Relaxed structures from a DFT study of interstitial Ti in BP (F-43m)

They can include metastable forms and reference structures, such as a clean host or a free molecule. Learned potentials proposed many of the starting structures, and made any amorphous part.

A periodic cell (B27P27Ti, charge +4), relaxed in r2SCAN with forces of up to 0.16 eV/Å left:
55
Lattice="-6.8043 0 6.8043 0 6.8043 6.8043 -6.8043 6.8043 0" pbc="T T T"
B -2.256 2.254 0.044
B -4.571 4.57 0.044
B -6.815 6.814 0.041
B -2.263 0.035 2.27
B -4.546 2.281 2.287
B -0.038 2.263 2.267
B -2.281 4.543 2.288
B -6.788 4.562 2.267
B -4.564 6.789 2.27
P -3.413 3.412 3.408
P -5.67 5.669 3.418
P -7.961 7.96 3.417
B -2.286 2.286 4.546
B -4.541 4.538 4.547
B -6.816 6.815 4.512
B -4.576 0.033 4.587
B -6.795 2.249 4.587
B -9.017 4.6 4.598
B -0.032 4.575 4.587
B -2.25 6.791 4.588
B -4.612 9.025 4.597
P -5.674 3.418 5.67
P -7.912 5.719 5.713
P -3.42 5.669 5.673
P -5.719 7.91 5.713
P -10.212 7.96 5.672
P -7.957 10.211 5.67
B -4.572 2.259 6.8
B -6.814 4.523 6.813
B -2.256 4.566 6.8
B -9.107 6.816 6.814
B -4.525 6.813 6.814
B -6.817 9.106 6.813
P -10.218 10.217 7.803
P -5.722 5.721 7.907
P -7.91 7.909 7.907
P -7.956 3.423 7.955
P -10.208 5.674 7.957
P -12.486 7.949 7.96
P -3.423 7.954 7.957
P -5.676 10.205 7.955
P -7.95 12.483 7.96
B -4.611 4.603 9.009
B -9.022 9.026 9.009
B -6.816 6.815 9.105
P -7.956 5.672 10.211
P -10.207 7.8 10.224
P -5.675 7.956 10.211
P -12.633 10.227 10.22
Ti -10.218 10.217 10.235
P -7.801 10.206 10.22
P -10.228 12.632 10.224
P -7.94 7.938 12.506
P -12.494 12.495 12.505
P -10.218 10.216 12.647

A periodic cell (B27P27Ti, charge +2, net moment 2 μB), relaxed in r2SCAN with forces of up to 0.16 eV/Å left:
55
Lattice="-6.8043 0 6.8043 0 6.8043 6.8043 -6.8043 6.8043 0" pbc="T T T"
B -2.252 2.255 0.019
B -4.553 4.547 0.019
B -6.805 6.803 0.015
B -2.246 0.022 2.259
B -0.027 2.246 2.259
B -4.534 2.269 2.276
B -2.271 4.532 2.276
B -6.777 4.555 2.258
B -4.558 6.779 2.259
P -3.403 3.4 3.4
P -5.666 5.665 3.404
P -7.942 7.94 3.405
B -2.273 2.271 4.54
B -4.532 4.531 4.54
B -6.804 6.802 4.528
B -4.557 0.018 4.561
B -6.782 2.247 4.563
B -8.98 4.619 4.577
B -0.022 4.553 4.563
B -2.247 6.782 4.56
B -4.627 8.984 4.58
P -5.666 3.401 5.664
P -7.906 5.702 5.715
P -3.4 5.664 5.662
P -10.208 7.941 5.663
P -5.704 7.903 5.715
P -7.941 10.203 5.664
B -4.558 2.247 6.786
B -6.798 4.518 6.814
B -2.246 4.554 6.786
B -9.092 6.809 6.814
B -4.518 6.796 6.813
B -6.811 9.087 6.815
P -10.206 10.205 7.786
P -7.942 3.404 7.942
P -10.205 5.662 7.941
P -5.691 5.692 7.916
P -12.477 7.936 7.939
P -7.918 7.913 7.915
P -3.405 7.942 7.941
P -5.666 10.201 7.941
P -7.936 12.473 7.938
B -4.582 4.57 8.996
B -9.023 9.037 8.997
B -6.804 6.802 9.093
P -7.942 5.663 10.203
P -10.229 7.802 10.223
P -5.666 7.941 10.203
P -12.61 10.186 10.222
Ti -10.206 10.204 10.21
P -7.801 10.222 10.219
P -10.184 12.607 10.223
P -7.934 7.934 12.475
P -12.479 12.476 12.476
P -10.208 10.204 12.58

A periodic cell (B27P27Ti), relaxed in r2SCAN with forces of up to 0.18 eV/Å left:
55
Lattice="-6.8043 0 6.8043 0 6.8043 6.8043 -6.8043 6.8043 0" pbc="T T T"
B -0.028 2.24 2.258
B -4.531 2.268 2.272
B -2.272 4.533 2.272
B -6.781 4.558 2.265
B -9.043 6.817 2.265
B -4.566 6.78 2.255
P -3.402 3.401 3.401
P -5.675 5.678 3.404
P -7.933 7.927 3.404
B -4.541 0.005 4.543
B -4.535 4.538 4.543
B -2.261 6.791 4.545
B -9.073 9.068 4.542
B -6.786 2.264 4.552
B -0.021 4.538 4.551
B -8.947 4.645 4.596
B -6.798 6.809 4.559
B -4.655 8.96 4.561
P -5.67 3.401 5.669
P -7.902 5.702 5.733
P -3.395 5.672 5.667
P -10.214 7.933 5.664
P -5.694 7.92 5.73
P -7.939 10.204 5.67
B -4.559 2.245 6.781
B -9.064 2.267 6.809
B -6.79 4.526 6.832
B -2.249 4.553 6.784
B -9.087 6.817 6.829
B -4.519 6.793 6.829
B -0.001 6.801 6.8
B -6.818 9.083 6.834
B -4.543 11.337 6.808
P -10.211 10.205 7.77
P -7.942 3.395 7.938
P -10.214 5.664 7.935
P -5.671 5.675 7.94
P -12.484 7.93 7.925
P -7.939 7.932 7.941
P -3.393 7.939 7.94
P -5.666 10.211 7.941
P -7.931 12.474 7.93
B -4.592 4.509 9.001
B -9.048 9.072 9.002
B -6.804 6.804 9.092
P -7.942 5.667 10.206
P -10.281 7.808 10.235
P -5.665 7.94 10.205
P -12.607 10.155 10.221
Ti -10.203 10.206 10.193
P -7.816 10.266 10.241
P -10.128 12.581 10.248
P -7.94 7.941 12.457
P -10.189 10.22 12.52
P -12.474 12.465 12.457

A periodic cell (B27P27Ti, net moment 2 μB), relaxed in r2SCAN with forces of up to 0.10 eV/Å left:
55
Lattice="-6.8043 0 6.8043 0 6.8043 6.8043 -6.8043 6.8043 0" pbc="T T T"
B -2.254 2.256 0.022
B -4.548 4.542 0.022
B -6.804 6.802 0.006
B -2.248 0.018 2.261
B -0.03 2.245 2.255
B -4.533 2.268 2.276
B -6.79 4.549 2.268
B -2.27 4.533 2.275
B -4.555 6.786 2.263
P -3.4 3.399 3.402
P -5.671 5.669 3.397
P -7.937 7.932 3.399
B -4.535 4.534 4.54
B -6.797 6.806 4.536
B -9.072 9.069 4.543
B -4.548 0.013 4.556
B -6.791 2.262 4.557
B -0.021 4.546 4.558
B -9.009 4.624 4.614
B -2.259 6.788 4.556
B -4.629 9.021 4.584
P -5.669 3.401 5.668
P -7.902 5.695 5.7
P -3.4 5.666 5.668
P -10.211 7.936 5.667
P -5.686 7.916 5.695
P -7.937 10.206 5.668
B -4.551 2.25 6.789
B -6.795 4.528 6.82
B -2.25 4.545 6.79
B -9.083 6.803 6.814
B -4.524 6.797 6.818
B -6.802 9.081 6.814
P -10.188 10.187 7.804
P -7.94 3.397 7.935
P -10.212 5.667 7.939
P -5.678 5.679 7.931
P -12.48 7.936 7.932
P -7.921 7.919 7.917
P -3.397 7.937 7.938
P -5.67 10.208 7.941
P -7.937 12.473 7.935
B -4.597 4.552 9.013
B -9.024 9.017 9.002
B -6.801 6.801 9.091
P -7.939 5.667 10.209
P -10.207 7.833 10.196
P -5.669 7.939 10.208
P -12.624 10.169 10.205
Ti -10.225 10.223 10.198
P -7.846 10.212 10.208
P -10.155 12.603 10.228
P -7.94 7.939 12.472
P -12.473 12.468 12.469
P -10.187 10.217 12.581

A periodic cell (B27P27Ti, charge -2), relaxed in r2SCAN with forces of up to 0.12 eV/Å left:
55
Lattice="-6.8043 0 6.8043 0 6.8043 6.8043 -6.8043 6.8043 0" pbc="T T T"
B -0.012 0.01 0.016
B -2.271 2.274 0.032
B -4.552 4.553 0.032
B -2.264 0.029 2.274
B -4.545 2.28 2.285
B -0.023 2.263 2.281
B -2.28 4.546 2.288
B -6.802 4.56 2.274
B -4.566 6.796 2.277
P -3.414 3.413 3.417
P -5.69 5.682 3.407
P -7.945 7.943 3.408
B -4.548 0.02 4.566
B -6.81 2.279 4.563
B -4.551 4.548 4.555
B -0.021 4.548 4.565
B -9.013 4.62 4.612
B -6.819 6.81 4.553
B -2.279 6.803 4.567
B -4.598 9.024 4.633
B -9.082 9.08 4.555
P -5.687 3.406 5.683
P -7.932 5.694 5.705
P -3.411 5.682 5.683
P -10.222 7.943 5.683
P -5.7 7.931 5.696
P -7.948 10.22 5.682
B -4.559 2.265 6.802
B -6.809 4.54 6.835
B -2.271 4.555 6.805
B -9.087 6.819 6.834
B -4.542 6.812 6.829
B -6.817 9.09 6.828
P -10.22 10.212 7.827
P -10.226 5.683 7.95
P -5.682 5.684 7.949
P -12.489 7.946 7.941
P -7.944 7.949 7.948
P -3.403 7.95 7.945
P -5.68 10.227 7.945
P -7.949 12.485 7.94
P -7.946 3.404 7.95
B -4.59 4.582 9.031
B -9.067 9.028 9.02
B -6.814 6.816 9.104
P -7.947 5.683 10.227
P -10.239 7.838 10.203
P -5.683 7.948 10.225
P -12.591 10.196 10.209
Ti -10.216 10.221 10.207
P -7.846 10.251 10.213
P -10.182 12.595 10.215
P -7.956 7.955 12.481
P -12.479 12.478 12.482
P -10.228 10.205 12.59

A periodic cell (B27P27Ti, charge -1, net moment 1 μB), relaxed in r2SCAN with forces of up to 0.14 eV/Å left:
55
Lattice="-6.8043 0 6.8043 0 6.8043 6.8043 -6.8043 6.8043 0" pbc="T T T"
B -2.26 2.265 0.012
B -4.544 4.535 0.012
B -0.023 2.246 2.261
B -4.532 2.269 2.274
B -2.271 4.532 2.273
B -6.783 4.555 2.265
B -9.05 6.818 2.265
B -4.558 6.784 2.259
P -3.402 3.401 3.403
P -5.673 5.677 3.4
P -7.935 7.929 3.4
B -4.536 4.537 4.543
B -11.344 6.812 4.549
B -6.8 6.807 4.55
B -2.262 6.792 4.55
B -9.073 9.068 4.543
B -6.789 2.265 4.554
B -8.978 4.621 4.602
B -4.628 8.98 4.579
B -6.821 11.34 4.554
P -5.67 3.399 5.67
P -7.909 5.693 5.709
P -3.394 5.671 5.668
P -10.213 7.933 5.667
P -5.692 7.922 5.708
P -7.938 10.206 5.671
B -4.551 2.251 6.789
B -6.794 4.529 6.825
B -2.253 4.549 6.79
B -9.084 6.81 6.823
B -4.522 6.797 6.822
B -6.814 9.079 6.826
B -6.805 13.606 6.805
P -10.208 10.205 7.796
P -7.939 3.393 7.936
P -10.216 5.666 7.935
P -5.672 5.676 7.936
P -12.48 7.934 7.928
P -7.937 7.931 7.937
P -3.393 7.938 7.937
P -5.669 10.211 7.938
P -7.934 12.473 7.931
B -4.595 4.533 9.007
B -9.032 9.058 9.01
B -6.804 6.803 9.094
P -7.94 5.667 10.21
P -10.258 7.818 10.219
P -5.668 7.938 10.209
P -12.598 10.171 10.205
Ti -10.208 10.203 10.19
P -7.82 10.245 10.214
P -10.151 12.581 10.228
P -7.942 7.943 12.463
P -10.195 10.216 12.547
P -12.471 12.465 12.463

A periodic cell (B27P27Ti, charge +1, net moment 1 μB), relaxed in r2SCAN with forces of up to 0.22 eV/Å left:
55
Lattice="-6.8043 0 6.8043 0 6.8043 6.8043 -6.8043 6.8043 0" pbc="T T T"
B -2.257 2.263 0.016
B -4.55 4.54 0.016
B -6.806 6.804 0.011
B -2.249 0.015 2.262
B -4.534 2.268 2.276
B -0.023 2.253 2.263
B -2.271 4.533 2.276
B -6.777 4.551 2.258
B -4.556 6.784 2.26
P -3.403 3.401 3.398
P -5.669 5.67 3.402
P -7.94 7.937 3.402
B -2.272 2.268 4.54
B -4.532 4.533 4.54
B -6.806 6.801 4.535
B -4.551 0.012 4.557
B -6.783 2.254 4.562
B -0.019 4.546 4.563
B -8.966 4.618 4.581
B -2.253 6.788 4.556
B -4.636 8.976 4.589
P -5.669 3.401 5.665
P -7.907 5.701 5.717
P -3.397 5.667 5.663
P -10.21 7.937 5.663
P -5.706 7.901 5.718
P -7.939 10.203 5.665
B -4.56 2.246 6.777
B -6.797 4.521 6.821
B -2.243 4.556 6.777
B -9.09 6.812 6.821
B -4.518 6.793 6.82
B -6.814 9.082 6.822
P -10.209 10.208 7.758
P -7.942 3.402 7.942
P -10.207 5.664 7.941
P -5.682 5.684 7.925
P -12.478 7.938 7.936
P -7.928 7.922 7.929
P -3.402 7.941 7.941
P -5.666 10.203 7.941
P -7.934 12.472 7.935
B -4.565 4.537 8.974
B -9.037 9.075 8.978
B -6.804 6.802 9.093
P -7.94 5.665 10.205
P -10.256 7.81 10.245
P -5.668 7.939 10.205
P -12.597 10.174 10.241
Ti -10.203 10.198 10.196
P -7.8 10.243 10.236
P -10.168 12.591 10.241
P -7.937 7.939 12.471
P -10.213 10.204 12.549
P -12.477 12.472 12.473

A periodic cell (B27P27Ti, charge +1, net moment 3 μB), relaxed in r2SCAN with forces of up to 0.13 eV/Å left:
55
Lattice="-6.8043 0 6.8043 0 6.8043 6.8043 -6.8043 6.8043 0" pbc="T T T"
B -2.251 2.25 0.029
B -4.553 4.55 0.029
B -6.804 6.803 0.012
B -2.25 0.021 2.26
B -0.021 2.25 2.261
B -4.535 2.268 2.277
B -2.269 4.533 2.277
B -6.783 4.551 2.26
B -4.554 6.779 2.26
P -3.402 3.4 3.4
P -5.669 5.666 3.4
P -7.939 7.939 3.4
B -4.534 4.532 4.54
B -6.804 6.803 4.529
B -9.074 9.073 4.54
B -4.551 0.018 4.562
B -6.786 2.252 4.561
B -0.018 4.549 4.561
B -9.009 4.599 4.603
B -2.253 6.783 4.562
B -4.599 9.005 4.603
P -5.668 3.4 5.666
P -7.91 5.695 5.693
P -3.403 5.665 5.666
P -10.206 7.94 5.666
P -5.698 7.91 5.693
P -7.94 10.205 5.665
B -4.552 2.25 6.789
B -6.804 4.521 6.811
B -2.252 4.55 6.789
B -9.085 6.803 6.81
B -4.524 6.802 6.811
B -6.805 9.084 6.81
P -10.206 10.205 7.81
P -7.94 3.4 7.94
P -10.207 5.666 7.94
P -5.693 5.69 7.911
P -12.475 7.936 7.937
P -7.916 7.915 7.911
P -3.401 7.939 7.94
P -5.669 10.205 7.94
P -7.938 12.473 7.937
B -4.593 4.594 9.006
B -9.016 9.011 9.006
B -6.804 6.802 9.09
P -7.94 5.666 10.207
P -10.211 7.811 10.202
P -5.669 7.939 10.207
P -12.597 10.201 10.202
Ti -10.206 10.204 10.206
P -7.816 10.208 10.201
P -10.202 12.598 10.202
P -7.938 7.935 12.477
P -12.475 12.474 12.477
P -10.206 10.204 12.605

A periodic cell (B27P27Ti, charge +3, net moment 1 μB), relaxed in r2SCAN with forces of up to 0.20 eV/Å left:
55
Lattice="-6.8043 0 6.8043 0 6.8043 6.8043 -6.8043 6.8043 0" pbc="T T T"
B -2.26 2.263 0.04
B -4.567 4.561 0.04
B -6.815 6.814 0.036
B -2.266 0.032 2.269
B -4.546 2.28 2.289
B -0.038 2.265 2.267
B -2.281 4.544 2.289
B -6.789 4.56 2.267
B -4.561 6.792 2.269
P -3.414 3.412 3.409
P -5.672 5.671 3.414
P -7.959 7.957 3.414
B -2.285 2.284 4.548
B -4.542 4.54 4.548
B -6.816 6.814 4.519
B -4.571 0.03 4.585
B -6.795 2.255 4.587
B -9.005 4.614 4.596
B -0.032 4.569 4.587
B -2.255 6.794 4.585
B -4.625 9.013 4.596
P -5.675 3.416 5.674
P -7.911 5.721 5.715
P -3.416 5.671 5.674
P -5.721 7.908 5.715
P -10.215 7.957 5.674
P -7.956 10.213 5.674
B -4.572 2.257 6.794
B -6.812 4.528 6.819
B -2.255 4.567 6.794
B -9.104 6.817 6.819
B -4.528 6.811 6.819
B -6.819 9.101 6.819
P -10.218 10.217 7.789
P -5.713 5.714 7.919
P -7.919 7.915 7.919
P -7.955 3.422 7.954
P -10.209 5.673 7.955
P -12.486 7.949 7.955
P -3.422 7.955 7.955
P -5.676 10.207 7.954
P -7.949 12.483 7.955
B -4.594 4.58 8.993
B -9.037 9.049 8.994
B -6.816 6.814 9.107
P -7.954 5.674 10.214
P -10.223 7.809 10.238
P -5.677 7.954 10.214
P -12.627 10.212 10.236
Ti -10.218 10.216 10.232
P -7.808 10.221 10.236
P -10.213 12.623 10.238
P -7.944 7.942 12.501
P -12.492 12.49 12.501
P -10.218 10.216 12.616

A periodic cell (B64P64Ti, charge +2, net moment 2 μB), relaxed in r2SCAN:
129
Lattice="-9.0723 0 9.0723 0 9.0723 9.0723 -9.0723 9.0723 0" pbc="T T T"
B -0.005 0.009 0.002
B -2.264 2.267 0.002
B -4.52 4.515 0.027
B -6.827 6.822 0.029
B -2.261 0.01 2.26
B -4.531 2.271 2.266
B -0.004 2.266 2.262
B -6.804 4.537 2.271
B -2.269 4.532 2.268
B -9.072 6.812 2.266
B -4.539 6.802 2.272
B -6.81 9.073 2.268
P -3.404 3.405 3.402
P -5.672 5.669 3.405
P -7.936 7.938 3.402
P -10.205 10.21 3.401
B -4.506 0.045 4.507
B -6.803 2.273 4.537
B -2.267 2.272 4.529
B -9.067 4.538 4.537
B -4.537 4.536 4.535
B -0.029 4.514 4.519
B -11.296 6.834 4.506
B -6.805 6.804 4.535
B -2.272 6.801 4.54
B -9.07 9.075 4.528
B -4.538 9.066 4.538
B -6.826 11.309 4.517
P -5.67 3.405 5.669
P -7.933 5.67 5.669
P -3.408 5.669 5.67
P -5.671 7.932 5.67
P -10.187 7.95 5.668
P -12.462 10.226 5.669
P -7.948 10.19 5.672
P -10.222 12.464 5.673
B -6.826 0.038 6.827
B -9.07 2.271 6.807
B -4.537 2.273 6.802
B -11.304 4.514 6.826
B -6.804 4.536 6.803
B -2.272 4.538 6.802
B -9.068 6.802 6.801
B -4.536 6.805 6.804
B -0.028 6.821 6.827
B -13.524 6.891 6.831
B -11.333 9.079 6.792
B -6.803 9.068 6.802
B -2.269 9.072 6.809
B -9.088 11.323 6.797
B -4.519 11.311 6.824
B -6.895 13.518 6.89
P -7.936 3.405 7.936
P -10.19 5.669 7.946
P -5.67 5.67 7.933
P -7.936 7.934 7.934
P -3.404 7.938 7.936
P -14.742 10.222 7.947
P -10.211 10.199 7.943
P -5.673 10.191 7.946
P -12.475 12.475 7.935
P -10.222 14.741 7.948
P -12.44 7.973 7.977
P -7.992 12.421 7.991
B -6.807 2.271 9.07
B -9.071 4.533 9.071
B -4.537 4.537 9.065
B -11.332 6.792 9.081
B -6.802 6.803 9.067
B -2.267 6.811 9.07
B -13.619 9.081 9.082
B -9.07 9.065 9.069
B -4.531 9.075 9.07
B -11.344 11.341 9.07
B -6.798 11.324 9.088
B -9.087 13.616 9.087
P -10.206 3.405 10.205
P -12.47 5.671 10.219
P -7.946 5.67 10.19
P -14.742 7.943 10.22
P -10.208 7.938 10.206
P -5.67 7.949 10.188
P -17.008 10.209 10.205
P -12.469 10.202 10.207
P -7.945 10.2 10.211
P -3.403 10.21 10.203
P -14.739 12.465 10.191
P -10.21 12.468 10.21
P -5.673 12.465 10.22
P -12.464 14.742 10.188
P -7.949 14.74 10.223
P -10.205 17.013 10.203
B -6.827 4.512 11.301
B -9.082 6.793 11.33
B -4.508 6.832 11.297
B -11.343 9.065 11.345
B -6.794 9.078 11.333
B -13.616 11.329 11.329
B -9.071 11.34 11.346
B -11.332 13.618 11.331
P -14.737 14.743 12.312
P -7.977 7.97 12.441
P -12.44 12.437 12.44
P -10.22 5.671 12.469
P -12.478 7.932 12.478
P -14.739 10.192 12.468
P -10.208 10.202 12.473
P -5.671 10.224 12.463
P -17.014 12.469 12.468
P -7.937 12.476 12.476
P -10.188 14.742 12.463
P -12.464 17.022 12.463
B -6.834 6.884 13.526
B -13.528 13.579 13.523
B -9.081 9.081 13.62
B -11.331 11.33 13.618
P -10.22 7.942 14.742
P -12.469 10.192 14.74
P -7.946 10.222 14.743
P -10.192 12.466 14.741
Ti -14.742 14.743 14.742
P -12.314 14.749 14.738
P -14.734 17.173 14.741
P -14.771 12.345 14.767
P -17.139 14.713 14.77
P -10.207 10.21 17.006
P -12.47 12.47 17.013
P -17.016 17.019 17.016
P -14.771 14.716 17.136

A periodic cell (B64P64Ti), relaxed in r2SCAN with forces of up to 0.13 eV/Å left:
129
Lattice="-9.0723 0 9.0723 0 9.0723 9.0723 -9.0723 9.0723 0" pbc="T T T"
B -4.533 4.518 0.02
B -6.825 6.805 0.019
B -2.255 0.014 2.256
B -4.535 2.273 2.263
B -9.068 6.806 2.263
B -4.537 6.804 2.267
B -6.804 9.073 2.269
P -3.4 3.403 3.398
P -5.669 5.669 3.399
P -7.936 7.938 3.401
P -10.198 10.215 3.399
B -4.499 0.051 4.5
B -6.799 2.269 4.535
B -2.262 2.275 4.533
B -9.068 4.539 4.536
B -4.535 4.536 4.533
B -0.018 4.519 4.534
B -11.288 6.839 4.501
B -6.802 6.802 4.534
B -2.27 6.803 4.538
B -9.066 9.079 4.533
B -4.538 9.07 4.539
B -6.823 11.324 4.535
P -5.668 3.404 5.669
P -7.935 5.671 5.67
P -3.402 5.667 5.67
P -5.672 7.936 5.671
P -10.188 7.954 5.663
P -12.456 10.222 5.662
P -7.947 10.197 5.673
P -10.214 12.464 5.671
B -6.815 0.035 6.819
B -9.069 2.271 6.804
B -4.534 2.269 6.8
B -11.304 4.525 6.818
B -6.802 4.536 6.804
B -9.069 6.806 6.802
B -4.535 6.803 6.802
B -0.019 6.806 6.826
B -13.506 6.907 6.758
B -11.336 9.076 6.799
B -6.805 9.072 6.806
B -2.269 9.073 6.805
B -9.096 11.318 6.808
B -4.533 11.324 6.826
B -11.341 13.607 6.806
B -6.926 13.488 6.931
P -7.937 3.405 7.939
P -10.195 5.67 7.944
P -5.669 5.671 7.936
P -7.937 7.936 7.939
P -3.403 7.939 7.936
P -14.743 10.217 7.945
P -10.216 10.196 7.944
P -5.671 10.197 7.949
P -12.476 12.473 7.939
P -12.455 7.955 7.956
P -7.999 12.411 8.001
P -10.217 14.741 7.95
B -9.066 0.005 9.066
B -11.337 2.276 9.067
B -6.802 2.271 9.071
B -9.07 4.538 9.071
B -4.535 4.539 9.07
B -11.336 6.796 9.077
B -6.8 6.806 9.072
B -2.263 6.808 9.068
B -13.617 9.075 9.076
B -9.074 9.066 9.076
B -4.532 9.079 9.068
B -11.347 11.337 9.076
B -6.807 11.316 9.098
B -9.096 13.605 9.096
P -10.204 3.406 10.206
P -12.474 5.668 10.21
P -7.943 5.669 10.197
P -14.746 7.937 10.209
P -10.207 7.933 10.21
P -5.661 7.954 10.191
P -17.007 10.209 10.206
P -12.481 10.204 10.211
P -7.941 10.194 10.22
P -3.398 10.216 10.199
P -14.743 12.469 10.197
P -10.216 12.469 10.218
P -5.67 12.464 10.215
P -7.949 14.741 10.216
P -12.46 14.751 10.191
P -10.197 17.014 10.199
B -9.065 2.277 11.339
B -11.34 4.537 11.34
B -6.816 4.524 11.306
B -9.076 6.793 11.339
B -4.501 6.84 11.292
B -11.342 9.07 11.345
B -6.798 9.071 11.341
B -13.617 11.338 11.34
B -9.075 11.336 11.349
B -11.336 13.615 11.337
B -6.805 13.607 11.341
P -14.712 14.752 12.307
P -10.211 5.668 12.477
P -12.477 7.936 12.476
P -7.957 7.952 12.461
P -14.744 10.202 12.478
P -10.209 10.204 12.484
P -5.661 10.221 12.459
P -17.004 12.481 12.476
P -12.456 12.457 12.459
P -7.936 12.473 12.476
P -10.188 14.749 12.461
P -12.453 17.029 12.456
B -6.766 6.905 13.523
B -13.503 13.66 13.501
B -9.076 9.074 13.621
B -11.338 11.337 13.621
P -10.211 7.935 14.748
P -12.478 10.203 14.747
P -7.943 10.216 14.745
P -10.195 12.469 14.745
P -12.304 14.758 14.718
P -14.722 17.182 14.723
P -14.814 12.378 14.817
P -17.109 14.669 14.819
Ti -14.747 14.738 14.753
P -10.206 10.21 17.008
P -12.474 12.482 17.006
P -17.006 17.01 17.007
P -14.819 14.664 17.111

A periodic cell (B64P64Ti, charge -1, net moment 1 μB), relaxed in r2SCAN with forces of up to 0.14 eV/Å left:
129
Lattice="-9.0723 0 9.0723 0 9.0723 9.0723 -9.0723 9.0723 0" pbc="T T T"
B -4.524 4.521 0.025
B -6.821 6.814 0.025
B -2.266 0.003 2.266
B -4.537 2.27 2.27
B -6.804 4.537 2.269
B -2.269 4.538 2.269
B -9.07 6.804 2.268
B -4.537 6.803 2.269
B -6.804 9.071 2.269
P -3.401 3.402 3.402
P -5.67 5.669 3.403
P -7.939 7.939 3.402
P -10.205 10.208 3.402
B -4.518 0.028 4.519
B -6.802 2.268 4.537
B -2.269 2.27 4.537
B -9.072 4.539 4.537
B -4.537 4.537 4.537
B -0.024 4.521 4.524
B -11.306 6.825 4.514
B -6.804 6.805 4.536
B -2.268 6.803 4.538
B -9.071 9.073 4.537
B -4.538 9.073 4.539
B -6.821 11.316 4.525
P -5.669 3.402 5.671
P -7.938 5.671 5.671
P -3.403 5.669 5.671
P -10.197 7.946 5.663
P -5.671 7.938 5.671
P -12.468 10.213 5.665
P -7.947 10.2 5.666
P -10.214 12.467 5.667
B -6.819 0.028 6.82
B -9.07 2.269 6.803
B -4.537 2.268 6.803
B -11.31 4.522 6.82
B -6.804 4.537 6.804
B -2.268 4.537 6.805
B -9.073 6.805 6.803
B -4.536 6.805 6.804
B -0.025 6.814 6.822
B -13.534 6.866 6.838
B -11.336 9.076 6.799
B -6.804 9.075 6.804
B -2.269 9.071 6.804
B -9.083 11.332 6.801
B -4.524 11.316 6.822
B -6.875 13.531 6.879
P -7.938 3.402 7.939
P -10.199 5.665 7.945
P -5.67 5.67 7.938
P -7.937 7.937 7.938
P -3.401 7.938 7.94
P -14.746 10.213 7.945
P -10.209 10.204 7.937
P -5.665 10.199 7.947
P -12.476 12.475 7.938
P -10.214 14.745 7.947
P -12.457 7.956 7.957
P -7.969 12.446 7.969
B -9.071 -0.001 9.071
B -11.342 2.272 9.07
B -6.803 2.269 9.071
B -9.072 4.539 9.072
B -4.537 4.539 9.073
B -11.337 6.798 9.078
B -6.803 6.805 9.073
B -2.268 6.804 9.071
B -13.616 9.076 9.079
B -9.072 9.07 9.072
B -4.537 9.073 9.072
B -11.343 11.341 9.073
B -6.8 11.332 9.083
B -9.084 13.613 9.085
P -10.207 3.401 10.206
P -12.47 5.664 10.213
P -7.945 5.665 10.2
P -14.748 7.94 10.212
P -10.207 7.934 10.208
P -5.663 7.946 10.198
P -17.011 10.206 10.206
P -12.48 10.205 10.207
P -7.936 10.203 10.21
P -3.402 10.208 10.206
P -14.747 12.468 10.198
P -10.21 12.476 10.211
P -5.666 12.467 10.215
P -12.466 14.748 10.198
P -7.945 14.745 10.214
P -10.205 17.01 10.206
B -9.07 2.272 11.342
B -6.821 4.521 11.309
B -9.077 6.798 11.338
B -4.515 6.825 11.306
B -11.343 9.072 11.343
B -6.798 9.077 11.336
B -13.617 11.336 11.337
B -9.072 11.341 11.344
B -11.336 13.615 11.337
P -14.735 14.744 12.33
P -10.212 5.664 12.471
P -12.476 7.936 12.477
P -7.956 7.955 12.457
P -14.748 10.2 12.471
P -10.206 10.205 12.481
P -5.664 10.214 12.469
P -17.009 12.476 12.475
P -12.457 12.454 12.458
P -7.937 12.475 12.477
P -10.196 14.748 12.466
P -12.471 17.014 12.471
B -6.843 6.863 13.538
B -13.536 13.595 13.531
B -9.077 9.076 13.617
B -11.336 11.335 13.618
P -10.211 7.94 14.749
P -12.47 10.2 14.749
P -7.943 10.212 14.747
P -10.198 12.468 14.747
Ti -14.737 14.736 14.739
P -12.33 14.748 14.737
P -14.738 17.141 14.74
P -14.77 12.349 14.772
P -17.128 14.724 14.759
P -10.206 10.206 17.01
P -12.474 12.476 17.01
P -17.009 17.008 17.01
P -14.759 14.72 17.129
